Relaxed structures from a DFT study of Se on As's site in InAs (F-43m)

They can include metastable forms and reference structures, such as a clean host or a free molecule. Learned potentials proposed many of the starting structures, and made any amorphous part.

A periodic cell (As26In27Se, charge +1), relaxed in r2SCAN+rVV10:
54
Lattice="9.1235 0 -9.1235 0 9.1235 -9.1235 9.1235 9.1235 0" pbc="T T T"
Se 10.644 10.634 -16.726
As 13.697 13.695 -16.701
As 16.726 16.722 -16.711
As 10.628 7.598 -13.683
As 7.6 10.628 -13.686
As 13.699 10.669 -13.673
As 10.674 13.692 -13.679
As 16.729 13.697 -13.684
As 13.692 16.734 -13.681
In 6.085 6.091 -12.163
In 9.13 9.133 -12.151
In 12.166 12.166 -12.138
As 10.62 4.567 -10.653
As 16.719 10.666 -10.655
As 7.597 7.61 -10.649
As 13.682 7.601 -10.644
As 4.56 10.627 -10.647
As 10.643 10.643 -10.637
As 7.603 13.681 -10.646
As 13.688 13.696 -10.644
As 10.661 16.719 -10.649
In 9.125 6.109 -9.125
In 6.096 9.133 -9.117
In 12.165 9.126 -9.125
In 9.122 12.166 -9.124
In 15.185 12.161 -9.121
In 12.157 15.192 -9.113
As 7.596 4.566 -7.632
As 4.563 7.598 -7.621
As 10.645 7.608 -7.606
As 7.609 10.643 -7.603
As 13.675 10.642 -7.606
As 10.644 13.668 -7.604
In 3.045 3.043 -6.078
In 6.084 6.082 -6.08
In 12.169 6.112 -6.082
In 9.125 9.123 -6.086
In 15.194 9.134 -6.091
In 6.108 12.167 -6.082
In 9.137 15.193 -6.092
In 9.062 3.119 -6.017
In 3.109 9.075 -6.015
As 4.565 4.557 -4.564
As 7.607 7.598 -4.569
As 10.642 10.64 -4.575
In 12.158 9.132 -3.056
In 9.131 12.162 -3.064
In 6.083 3.045 -3.039
In 3.052 6.082 -3.042
In 9.119 6.082 -3.042
In 6.088 9.108 -3.041
In 3.103 3.117 -0.055
In 9.069 9.076 -0.06
In 6.087 6.087 -0.009

A periodic cell (As26In27Se, charge -1), relaxed in r2SCAN+rVV10:
54
Lattice="9.1235 0 -9.1235 0 9.1235 -9.1235 9.1235 9.1235 0" pbc="T T T"
Se 10.647 10.624 -16.739
As 13.686 13.693 -16.739
As 16.723 16.692 -16.707
In 6.087 9.107 -15.19
As 10.633 7.587 -13.683
As 7.605 10.621 -13.682
As 13.681 10.645 -13.71
As 10.649 13.682 -13.708
As 16.732 13.651 -13.685
As 13.686 16.697 -13.686
In 6.096 6.068 -12.165
In 3.063 9.114 -12.163
In 9.121 9.115 -12.166
In 6.087 12.147 -12.176
In 12.163 12.167 -12.179
As 13.69 7.605 -10.665
As 4.578 10.63 -10.654
As 10.645 10.641 -10.657
As 16.739 10.638 -10.652
As 7.602 13.686 -10.67
As 13.7 13.651 -10.655
As 10.67 16.695 -10.656
As 10.655 4.57 -10.65
As 7.612 7.586 -10.65
In 9.089 18.171 -9.163
In 6.1 3.033 -9.112
In 9.135 6.086 -9.134
In 6.096 9.119 -9.145
In 12.175 9.13 -9.138
In 9.123 12.176 -9.144
In 12.182 15.175 -9.126
As 7.62 4.565 -7.617
As 4.58 7.589 -7.635
As 10.647 7.615 -7.617
As 7.608 10.643 -7.622
As 13.699 10.622 -7.603
As 10.658 13.651 -7.605
In 3.073 3.036 -6.072
In 9.076 3.058 -6.054
In 6.084 6.081 -6.105
In 12.162 6.092 -6.098
In 3.071 9.055 -6.069
In 9.128 9.137 -6.09
In 6.085 12.169 -6.105
In 9.14 15.174 -6.079
As 4.586 4.563 -4.565
As 7.606 7.603 -4.582
As 10.663 10.627 -4.566
In 3.05 6.078 -3.064
In 9.133 6.087 -3.057
In 6.091 9.132 -3.06
In 0.033 3.038 -3.041
In 3.087 3.068 -0.055
In 6.093 6.087 -0.02

A periodic cell (As26In27Se, atomic moments summing to 0.6 μB), relaxed in r2SCAN+rVV10:
54
Lattice="9.1235 0 -9.1235 0 9.1235 -9.1235 9.1235 9.1235 0" pbc="T T T"
Se 10.629 10.622 -16.742
As 13.678 13.687 -16.721
As 16.715 16.709 -16.71
As 10.625 7.598 -13.681
As 7.599 10.632 -13.683
As 13.68 10.661 -13.695
As 10.653 13.688 -13.694
As 16.723 13.681 -13.684
As 13.687 16.723 -13.686
In 6.088 6.091 -12.161
In 9.124 9.132 -12.157
In 12.162 12.172 -12.158
As 13.679 7.606 -10.65
As 4.569 10.631 -10.654
As 16.719 10.657 -10.657
As 7.597 13.689 -10.654
As 10.662 16.712 -10.657
As 10.633 4.57 -10.65
As 7.606 7.606 -10.646
As 10.644 10.647 -10.645
As 13.69 13.681 -10.649
In 6.076 3.043 -9.115
In 9.128 6.1 -9.127
In 6.094 9.133 -9.129
In 12.165 9.133 -9.125
In 9.12 12.174 -9.133
In 12.163 15.19 -9.119
As 7.605 4.57 -7.623
As 4.564 7.601 -7.629
As 10.642 7.613 -7.606
As 7.607 10.649 -7.61
As 13.679 10.644 -7.601
As 10.646 13.668 -7.604
In 6.075 0.008 -6.08
In 3.056 3.055 -6.069
In 6.081 6.092 -6.095
In 12.164 6.102 -6.085
In 9.125 9.136 -6.085
In 6.091 12.172 -6.092
In 9.133 15.19 -6.083
In 9.067 3.085 -6.043
In 3.078 9.069 -6.046
As 4.575 4.573 -4.561
As 7.601 7.607 -4.572
As 10.649 10.644 -4.57
In 3.046 0.008 -3.051
In 0.013 3.044 -3.052
In 3.043 6.086 -3.05
In 6.077 9.124 -3.051
In 6.082 3.041 -3.046
In 9.12 6.087 -3.049
In 3.084 3.082 -0.06
In 9.065 9.056 -0.06
In 6.077 6.084 -0.009

A periodic cell (As63In64Se, charge +1), relaxed in r2SCAN+rVV10:
128
Lattice="-12.1647 0 12.1647 0 12.1647 12.1647 -12.1647 12.1647 0" pbc="T T T"
In -6.084 6.083 0.002
In -6.088 3.046 3.045
In -9.119 6.077 3.046
In -3.045 6.087 3.045
In -6.079 9.121 3.047
In -0.066 3.114 3.109
In -9.057 12.105 3.108
As -4.561 4.563 4.561
As -7.602 7.604 4.562
As -10.661 10.643 4.566
As -13.688 13.669 4.566
In -6.083 0.003 6.081
In -9.12 3.046 6.077
In -3.045 3.048 6.086
In -12.162 6.083 6.08
In -6.081 6.083 6.084
In -0.004 6.088 6.087
In -15.204 9.126 6.081
In -9.118 9.122 6.086
In -3.043 9.122 6.084
In -12.159 12.172 6.102
In -6.077 12.16 6.087
In -9.124 15.206 6.106
As -7.603 4.563 7.604
As -10.645 7.604 7.603
As -4.562 7.602 7.603
As -13.685 10.646 7.603
As -7.602 10.644 7.603
As -16.726 13.685 7.603
As -10.642 13.688 7.617
As -13.685 16.728 7.603
In -6.08 3.047 9.121
In -15.207 6.085 9.123
In -9.119 6.088 9.12
In -3.043 6.084 9.123
In -18.248 9.126 9.125
In -12.162 9.128 9.124
In -6.08 9.122 9.123
In -0.006 9.121 9.121
In -15.204 12.168 9.125
In -9.119 12.162 9.13
In -3.044 12.16 9.12
In -12.168 15.211 9.13
In -6.083 15.205 9.125
In -9.125 18.248 9.127
As -10.664 4.568 10.64
As -13.688 7.609 10.641
As -7.602 7.603 10.644
As -16.726 10.646 10.644
As -10.644 10.646 10.644
As -4.561 10.644 10.643
As -19.765 13.669 10.641
As -13.685 13.686 10.645
As -7.602 13.688 10.644
As -16.727 16.728 10.644
As -10.643 16.728 10.645
As -13.685 19.769 10.644
In -9.057 3.113 12.1
In -0.063 12.104 12.1
In -12.163 6.108 12.167
In -6.077 6.088 12.161
In -15.206 9.128 12.167
In -9.119 9.131 12.161
In -3.043 9.122 12.16
In -18.228 12.172 12.171
In -12.164 12.167 12.166
In -6.088 12.162 12.16
In -15.201 15.211 12.162
In -9.124 15.206 12.166
In -3.063 15.204 12.167
In -12.169 18.242 12.161
In -9.128 21.271 12.17
As -13.69 4.568 13.664
As -16.727 7.604 13.684
As -10.644 7.617 13.685
As -19.763 10.642 13.668
As -13.685 10.646 13.685
As -7.602 10.646 13.686
Se -22.809 13.689 13.686
As -16.714 13.688 13.687
As -10.644 13.686 13.685
As -4.574 13.687 13.684
As -19.761 16.734 13.707
As -13.685 16.728 13.687
As -7.603 16.727 13.684
As -16.724 19.77 13.687
As -10.644 19.755 13.686
As -13.688 22.807 13.704
In -9.124 6.108 15.205
In -12.169 9.13 15.21
In -6.082 9.128 15.204
In -15.2 12.162 15.21
In -9.124 12.167 15.205
In -3.06 12.171 15.201
In -18.224 15.207 15.206
In -12.164 15.206 15.205
In -15.203 18.249 15.205
In -12.159 21.271 15.202
As -13.685 7.603 16.726
As -16.726 10.644 16.727
As -10.643 10.646 16.726
As -19.761 13.707 16.733
As -13.685 13.688 16.727
As -7.603 13.685 16.726
As -22.786 16.734 16.732
As -16.723 16.732 16.73
As -10.645 16.727 16.726
As -19.764 19.774 16.73
As -13.684 19.769 16.727
As -16.726 22.81 16.727
In -9.126 9.128 18.247
In -12.169 12.162 18.241
In -15.204 15.206 18.247
In -18.245 18.251 18.249
As -13.686 10.644 19.768
As -16.725 13.688 19.768
As -10.645 13.687 19.754
As -19.764 16.732 19.771
As -13.687 16.731 19.765
As -22.807 19.769 19.768
As -16.725 19.773 19.768
As -19.766 22.81 19.767
In -9.129 12.171 21.269
In -12.162 15.205 21.266
As -13.689 13.707 22.804
As -16.728 16.731 22.806
As -19.767 19.768 22.809
As -22.79 22.806 22.805

A periodic cell (As26In27Se, charge +1), relaxed in HSE06:
54
Lattice="9.1235 0 -9.1235 0 9.1235 -9.1235 9.1235 9.1235 0" pbc="T T T"
Se 10.644 10.634 -16.726
As 13.697 13.695 -16.701
As 16.726 16.722 -16.711
As 10.628 7.598 -13.683
As 7.6 10.628 -13.686
As 13.699 10.669 -13.673
As 10.674 13.692 -13.679
As 16.729 13.697 -13.684
As 13.692 16.734 -13.681
In 6.085 6.091 -12.163
In 9.13 9.133 -12.151
In 12.166 12.166 -12.138
As 10.62 4.567 -10.653
As 16.719 10.666 -10.655
As 7.597 7.61 -10.649
As 13.682 7.601 -10.644
As 4.56 10.627 -10.647
As 10.643 10.643 -10.637
As 7.603 13.681 -10.646
As 13.688 13.696 -10.644
As 10.661 16.719 -10.649
In 9.125 6.109 -9.125
In 6.096 9.133 -9.117
In 12.165 9.126 -9.125
In 9.122 12.166 -9.124
In 15.185 12.161 -9.121
In 12.157 15.192 -9.113
As 7.596 4.566 -7.632
As 4.563 7.598 -7.621
As 10.645 7.608 -7.606
As 7.609 10.643 -7.603
As 13.675 10.642 -7.606
As 10.644 13.668 -7.604
In 3.045 3.043 -6.078
In 6.084 6.082 -6.08
In 12.169 6.112 -6.082
In 9.125 9.123 -6.086
In 15.194 9.134 -6.091
In 6.108 12.167 -6.082
In 9.137 15.193 -6.092
In 9.062 3.119 -6.017
In 3.109 9.075 -6.015
As 4.565 4.557 -4.564
As 7.607 7.598 -4.569
As 10.642 10.64 -4.575
In 12.158 9.132 -3.056
In 9.131 12.162 -3.064
In 6.083 3.045 -3.039
In 3.052 6.082 -3.042
In 9.119 6.082 -3.042
In 6.088 9.108 -3.041
In 3.103 3.117 -0.055
In 9.069 9.076 -0.06
In 6.087 6.087 -0.009

A periodic cell (As26In27Se, net moment 1 μB), relaxed in HSE06:
54
Lattice="9.1235 0 -9.1235 0 9.1235 -9.1235 9.1235 9.1235 0" pbc="T T T"
Se 10.629 10.622 -16.742
As 13.678 13.687 -16.721
As 16.715 16.709 -16.71
As 10.625 7.598 -13.681
As 7.599 10.632 -13.683
As 13.68 10.661 -13.695
As 10.653 13.688 -13.694
As 16.723 13.681 -13.684
As 13.687 16.723 -13.686
In 6.088 6.091 -12.161
In 9.124 9.132 -12.157
In 12.162 12.172 -12.158
As 13.679 7.606 -10.65
As 4.569 10.631 -10.654
As 16.719 10.657 -10.657
As 7.597 13.689 -10.654
As 10.662 16.712 -10.657
As 10.633 4.57 -10.65
As 7.606 7.606 -10.646
As 10.644 10.647 -10.645
As 13.69 13.681 -10.649
In 6.076 3.043 -9.115
In 9.128 6.1 -9.127
In 6.094 9.133 -9.129
In 12.165 9.133 -9.125
In 9.12 12.174 -9.133
In 12.163 15.19 -9.119
As 7.605 4.57 -7.623
As 4.564 7.601 -7.629
As 10.642 7.613 -7.606
As 7.607 10.649 -7.61
As 13.679 10.644 -7.601
As 10.646 13.668 -7.604
In 6.075 0.008 -6.08
In 3.056 3.055 -6.069
In 6.081 6.092 -6.095
In 12.164 6.102 -6.085
In 9.125 9.136 -6.085
In 6.091 12.172 -6.092
In 9.133 15.19 -6.083
In 9.067 3.085 -6.043
In 3.078 9.069 -6.046
As 4.575 4.573 -4.561
As 7.601 7.607 -4.572
As 10.649 10.644 -4.57
In 3.046 0.008 -3.051
In 0.013 3.044 -3.052
In 3.043 6.086 -3.05
In 6.077 9.124 -3.051
In 6.082 3.041 -3.046
In 9.12 6.087 -3.049
In 3.084 3.082 -0.06
In 9.065 9.056 -0.06
In 6.077 6.084 -0.009

A periodic cell (As26In27Se, charge -1), relaxed in HSE06:
54
Lattice="9.1235 0 -9.1235 0 9.1235 -9.1235 9.1235 9.1235 0" pbc="T T T"
Se 10.647 10.624 -16.739
As 13.686 13.693 -16.739
As 16.723 16.692 -16.707
In 6.087 9.107 -15.19
As 10.633 7.587 -13.683
As 7.605 10.621 -13.682
As 13.681 10.645 -13.71
As 10.649 13.682 -13.708
As 16.732 13.651 -13.685
As 13.686 16.697 -13.686
In 6.096 6.068 -12.165
In 3.063 9.114 -12.163
In 9.121 9.115 -12.166
In 6.087 12.147 -12.176
In 12.163 12.167 -12.179
As 13.69 7.605 -10.665
As 4.578 10.63 -10.654
As 10.645 10.641 -10.657
As 16.739 10.638 -10.652
As 7.602 13.686 -10.67
As 13.7 13.651 -10.655
As 10.67 16.695 -10.656
As 10.655 4.57 -10.65
As 7.612 7.586 -10.65
In 9.089 18.171 -9.163
In 6.1 3.033 -9.112
In 9.135 6.086 -9.134
In 6.096 9.119 -9.145
In 12.175 9.13 -9.138
In 9.123 12.176 -9.144
In 12.182 15.175 -9.126
As 7.62 4.565 -7.617
As 4.58 7.589 -7.635
As 10.647 7.615 -7.617
As 7.608 10.643 -7.622
As 13.699 10.622 -7.603
As 10.658 13.651 -7.605
In 3.073 3.036 -6.072
In 9.076 3.058 -6.054
In 6.084 6.081 -6.105
In 12.162 6.092 -6.098
In 3.071 9.055 -6.069
In 9.128 9.137 -6.09
In 6.085 12.169 -6.105
In 9.14 15.174 -6.079
As 4.586 4.563 -4.565
As 7.606 7.603 -4.582
As 10.663 10.627 -4.566
In 3.05 6.078 -3.064
In 9.133 6.087 -3.057
In 6.091 9.132 -3.06
In 0.033 3.038 -3.041
In 3.087 3.068 -0.055
In 6.093 6.087 -0.02

A periodic cell (As26In27Se, charge +1), relaxed in DD-RSH-CAM:
54
Lattice="9.1235 0 -9.1235 0 9.1235 -9.1235 9.1235 9.1235 0" pbc="T T T"
Se 10.644 10.634 -16.726
As 13.697 13.695 -16.701
As 16.726 16.722 -16.711
As 10.628 7.598 -13.683
As 7.6 10.628 -13.686
As 13.699 10.669 -13.673
As 10.674 13.692 -13.679
As 16.729 13.697 -13.684
As 13.692 16.734 -13.681
In 6.085 6.091 -12.163
In 9.13 9.133 -12.151
In 12.166 12.166 -12.138
As 10.62 4.567 -10.653
As 16.719 10.666 -10.655
As 7.597 7.61 -10.649
As 13.682 7.601 -10.644
As 4.56 10.627 -10.647
As 10.643 10.643 -10.637
As 7.603 13.681 -10.646
As 13.688 13.696 -10.644
As 10.661 16.719 -10.649
In 9.125 6.109 -9.125
In 6.096 9.133 -9.117
In 12.165 9.126 -9.125
In 9.122 12.166 -9.124
In 15.185 12.161 -9.121
In 12.157 15.192 -9.113
As 7.596 4.566 -7.632
As 4.563 7.598 -7.621
As 10.645 7.608 -7.606
As 7.609 10.643 -7.603
As 13.675 10.642 -7.606
As 10.644 13.668 -7.604
In 3.045 3.043 -6.078
In 6.084 6.082 -6.08
In 12.169 6.112 -6.082
In 9.125 9.123 -6.086
In 15.194 9.134 -6.091
In 6.108 12.167 -6.082
In 9.137 15.193 -6.092
In 9.062 3.119 -6.017
In 3.109 9.075 -6.015
As 4.565 4.557 -4.564
As 7.607 7.598 -4.569
As 10.642 10.64 -4.575
In 12.158 9.132 -3.056
In 9.131 12.162 -3.064
In 6.083 3.045 -3.039
In 3.052 6.082 -3.042
In 9.119 6.082 -3.042
In 6.088 9.108 -3.041
In 3.103 3.117 -0.055
In 9.069 9.076 -0.06
In 6.087 6.087 -0.009

A periodic cell (As26In27Se, net moment 1 μB), relaxed in DD-RSH-CAM:
54
Lattice="9.1235 0 -9.1235 0 9.1235 -9.1235 9.1235 9.1235 0" pbc="T T T"
Se 10.629 10.622 -16.742
As 13.678 13.687 -16.721
As 16.715 16.709 -16.71
As 10.625 7.598 -13.681
As 7.599 10.632 -13.683
As 13.68 10.661 -13.695
As 10.653 13.688 -13.694
As 16.723 13.681 -13.684
As 13.687 16.723 -13.686
In 6.088 6.091 -12.161
In 9.124 9.132 -12.157
In 12.162 12.172 -12.158
As 13.679 7.606 -10.65
As 4.569 10.631 -10.654
As 16.719 10.657 -10.657
As 7.597 13.689 -10.654
As 10.662 16.712 -10.657
As 10.633 4.57 -10.65
As 7.606 7.606 -10.646
As 10.644 10.647 -10.645
As 13.69 13.681 -10.649
In 6.076 3.043 -9.115
In 9.128 6.1 -9.127
In 6.094 9.133 -9.129
In 12.165 9.133 -9.125
In 9.12 12.174 -9.133
In 12.163 15.19 -9.119
As 7.605 4.57 -7.623
As 4.564 7.601 -7.629
As 10.642 7.613 -7.606
As 7.607 10.649 -7.61
As 13.679 10.644 -7.601
As 10.646 13.668 -7.604
In 6.075 0.008 -6.08
In 3.056 3.055 -6.069
In 6.081 6.092 -6.095
In 12.164 6.102 -6.085
In 9.125 9.136 -6.085
In 6.091 12.172 -6.092
In 9.133 15.19 -6.083
In 9.067 3.085 -6.043
In 3.078 9.069 -6.046
As 4.575 4.573 -4.561
As 7.601 7.607 -4.572
As 10.649 10.644 -4.57
In 3.046 0.008 -3.051
In 0.013 3.044 -3.052
In 3.043 6.086 -3.05
In 6.077 9.124 -3.051
In 6.082 3.041 -3.046
In 9.12 6.087 -3.049
In 3.084 3.082 -0.06
In 9.065 9.056 -0.06
In 6.077 6.084 -0.009

A periodic cell (As26In27Se, charge -1), relaxed in DD-RSH-CAM:
54
Lattice="9.1235 0 -9.1235 0 9.1235 -9.1235 9.1235 9.1235 0" pbc="T T T"
Se 10.647 10.624 -16.739
As 13.686 13.693 -16.739
As 16.723 16.692 -16.707
In 6.087 9.107 -15.19
As 10.633 7.587 -13.683
As 7.605 10.621 -13.682
As 13.681 10.645 -13.71
As 10.649 13.682 -13.708
As 16.732 13.651 -13.685
As 13.686 16.697 -13.686
In 6.096 6.068 -12.165
In 3.063 9.114 -12.163
In 9.121 9.115 -12.166
In 6.087 12.147 -12.176
In 12.163 12.167 -12.179
As 13.69 7.605 -10.665
As 4.578 10.63 -10.654
As 10.645 10.641 -10.657
As 16.739 10.638 -10.652
As 7.602 13.686 -10.67
As 13.7 13.651 -10.655
As 10.67 16.695 -10.656
As 10.655 4.57 -10.65
As 7.612 7.586 -10.65
In 9.089 18.171 -9.163
In 6.1 3.033 -9.112
In 9.135 6.086 -9.134
In 6.096 9.119 -9.145
In 12.175 9.13 -9.138
In 9.123 12.176 -9.144
In 12.182 15.175 -9.126
As 7.62 4.565 -7.617
As 4.58 7.589 -7.635
As 10.647 7.615 -7.617
As 7.608 10.643 -7.622
As 13.699 10.622 -7.603
As 10.658 13.651 -7.605
In 3.073 3.036 -6.072
In 9.076 3.058 -6.054
In 6.084 6.081 -6.105
In 12.162 6.092 -6.098
In 3.071 9.055 -6.069
In 9.128 9.137 -6.09
In 6.085 12.169 -6.105
In 9.14 15.174 -6.079
As 4.586 4.563 -4.565
As 7.606 7.603 -4.582
As 10.663 10.627 -4.566
In 3.05 6.078 -3.064
In 9.133 6.087 -3.057
In 6.091 9.132 -3.06
In 0.033 3.038 -3.041
In 3.087 3.068 -0.055
In 6.093 6.087 -0.02
